Y5PdTe4 (I4/m)

The starting structure is a calculated one from the Alexandria database (agm006131502).

Method
Structure relaxed by r2SCAN in our DFT code. Also run on that structure: the hybrid HSE06 (our DFT code). Relaxed separately: PBEsol (our DFT code) and the machine-learned potential PET-MAD-S 1.6.

Computing times, on virtual CPUs of a shared AMD EPYC server
Method | k-points | One run
r2SCAN (our DFT code) | 6×6×6 | 1.7 min on 1 CPU
r2SCAN (VASP) | 6×6×6 | not given
PBEsol (our DFT code) | 6×6×6 | 59 s on 1 CPU
TASK (VASP) | 6×6×6 | not given
r2SCAN+SOC (our DFT code) | 6×6×6 | 1.9 min on 2 CPUs
HSE06 (our DFT code) | 6×6×6 | 92 s on 12 CPUs
PET-MAD-S 1.6 | n/a | under 1 s on 1 CPU
One run is the wall time to compute the 10-atom cell from scratch, at fixed geometry with those k-points, plus any analysis of its bands, orbitals and charges, which differs between methods.

HSE06 tends to make a metal's bands too wide and its moments too large, so a GGA is often nearer to measurement. The density of states is a broadened average over interpolated bands, and can be 20% or more from the value at the Fermi level itself. The k-mesh alone can make changes of about 3% in the density of states, so its trend here is hardly resolved.

Structure
The crystal is tetragonal (I4/m). Its primitive cell in fractional coordinates:
a, b, c = 7.492, 7.492, 7.492 Å; α, β, γ = 99.72°, 99.72°, 131.48°
Y 0 0 0
Y 0.23 0.4048 0.6348
Y 0.77 0.5952 0.3652
Y 0.5952 0.23 0.8252
Y 0.4048 0.77 0.1748
Pd 0.5 0.5 0
Te 0.089 0.6924 0.7814
Te 0.911 0.3076 0.2186
Te 0.3076 0.089 0.3967
Te 0.6924 0.911 0.6033

Stability
At 0 K, PBEsol finds no imaginary vibration at the zone centre.

Properties
Property | r2SCAN | HSE06 | PBEsol | PET-MAD-S 1.6
Formation energy (eV/atom) | −1.424 | n/a | −1.256 | −1.413
Volume per atom (Å³) | 28.73 | n/a | 27.37 | 29.24
Bulk modulus (GPa) | n/a | n/a | 66 | 46
Density of states at E_F (states/eV per atom) | 0.73 | 0.62 | 0.71 | n/a
Shear modulus (GPa) | n/a | n/a | 31 | 25
Debye temperature from elasticity (K) | n/a | n/a | 242 | 219
Highest phonon at Γ (cm⁻¹) | n/a | n/a | 175 | 167

It has no band gap in r2SCAN. It has none in HSE06 either.